Ni4Ge (P-1)

This crystal was derived from Pd4Ge (P-1) by replacing Pd by Ni.

Method
PBEsol: plane-wave DFT, gave the structure
HSE06: hybrid DFT, at the PBEsol geometry
PET-OMat-S: machine-learned potential, relaxed for itself
r2SCAN: meta-GGA DFT, relaxed for itself

Computing times, on virtual CPUs of a shared Intel Xeon server
Method | k-points | One run
PBEsol | 7×7×6 | 3.4 min on 1 CPU
r2SCAN | 7×7×6 | 2.2 min on 1 CPU
HSE06 | 7×7×6 | 2.7 min on 12 CPUs
PET-OMat-S | n/a | under 1 s on 1 CPU
One run is the wall time to compute the 10-atom cell from scratch, at fixed geometry with those k-points, plus any analysis of its bands, orbitals and charges, which differs between methods.

The cell's proportions changed by 37% as it relaxed. The properties listed below are for a state with no moment on Ni. HSE06 tends to make a metal's bands too wide and its moments too large, so a GGA is often nearer to measurement. The density of states is a broadened average over interpolated bands, and can be 20% or more from the value at the Fermi level itself.

Structure
The crystal is triclinic (P-1). Its primitive cell in extended XYZ format, in Å:
10
Lattice="4.2582 0.3853 -0.3087 2.2865 4.9341 -0.3914 0.9085 1.9975 5.2518" pbc="T T T"
Ge 2.174 1.865 3.658
Ge 5.279 5.451 0.894
Ni 0.641 1.004 0.453
Ni 6.813 6.313 4.099
Ni 1.946 2.815 1.385
Ni 5.507 4.502 3.166
Ni 3.288 4.812 2.232
Ni 4.165 2.505 2.32
Ni 3.54 3.716 4.431
Ni 3.913 3.601 0.12

Stability
At 0 K, PBEsol finds no imaginary vibration at the zone centre.

Properties
Property | PBEsol | HSE06 | PET-OMat-S | r2SCAN
Formation energy (eV/atom) | −0.208 | n/a | −0.172 | −0.116
Volume per atom (Å³) | 10.89 | n/a | 11.29 | 10.96
Bulk modulus (GPa) | n/a | n/a | 186 | n/a
Density of states at E_F (states/eV per atom) | 1.09 | 0.54 | n/a | 1.05
Highest phonon at Γ (cm⁻¹) | 299 | n/a | 289 | n/a

It has no band gap in PBEsol, and the states at the Fermi level are mainly Ni d. It has none in HSE06 either.